Relaxed structures: ZrSe2

In ZrSe2, every Zr atom was replaced by Ti or Hf. Each began in the structure of ZrSe2, and the atoms and the lattice relaxed within its symmetry.

TiSe2 (P42/nmc), unstable to distortion according to a learned potential, relaxed in PBEsol (Quantum ESPRESSO):
{"group": "P4_2/nmc", "origin": 2, "cell": {"a": 4.403, "c": 6.368}, "sites": [["Se", "4d", 0.25, 0.25, 0.0492], ["Ti", "2b", 0.25, 0.75, 0.75]]}

HfSe2 (P42/nmc), unstable to distortion according to a learned potential, relaxed in PBEsol (Quantum ESPRESSO):
{"group": "P4_2/nmc", "origin": 2, "cell": {"a": 4.551, "c": 6.635}, "sites": [["Hf", "2b", 0.25, 0.75, 0.75], ["Se", "4d", 0.25, 0.25, 0.0462]]}

TiSe2 (P42/nmc), held on the lattice of ZrSe2, relaxed in PBEsol (Quantum ESPRESSO):
{"group": "P4_2/nmc", "origin": 2, "cell": {"a": 4.593, "c": 6.611}, "sites": [["Se", "4d", 0.25, 0.25, 0.0623], ["Ti", "2b", 0.25, 0.75, 0.75]]}
